Ni3Cu3In2 (R-3m)

Ni3Cu3In2 was modelled from Ni3Cu3Sn2 (R-3m; itself made from Ni3Sn by substitution) by replacing Sn by In.

GPAW relaxed the cell in PBE, with GPAW's PBE PAW data sets, plane waves to 600 eV, Gaussian smearing of 0.1 eV. A copy was also relaxed with the machine-learned potential PET-OMat-S.

Computing times, on virtual CPUs of a shared server
Method | k-points | One run
PBE (GPAW) | 10×10×10 | 11 min on 8 CPUs
PET-OMat-S | n/a | under 1 s on 1 CPU
One run is the wall time to compute the 8-atom cell from scratch, at fixed geometry with those k-points, plus any analysis of its bands, orbitals and charges, which differs between methods.

A machine-learned potential finds that this structure, once disturbed, distorts and gains at least 17 meV per atom. The density of states is a broadened average over interpolated bands, and can be 20% or more from the value at the Fermi level itself. The properties listed below are for a state with no moment on Ni.

data_Ni3Cu3In2
_symmetry_space_group_name_H-M 'R-3m'
_symmetry_Int_Tables_number 166
_cell_length_a 4.243
_cell_length_b 4.243
_cell_length_c 21.079
_cell_angle_alpha 90
_cell_angle_beta 90
_cell_angle_gamma 120
loop_
_atom_site_label
_atom_site_fract_x
_atom_site_fract_y
_atom_site_fract_z
Ni1 0 0 0
Ni2 0 0 0.1256
Cu1 0 0 0.3745
Cu2 0 0 0.5
In1 0 0 0.2488

Formation energy (eV/atom): PBE gives −0.010, PET-OMat-S gives −0.004
Volume per atom (Å³): PBE gives 13.69, PET-OMat-S gives 13.59
Density of states at E_F (states/eV per atom): PBE gives 0.54

It has no band gap in PBE, and the states at the Fermi level are mainly Ni d.

At 0 K, PET-OMat-S finds almost no stiffness against one strain.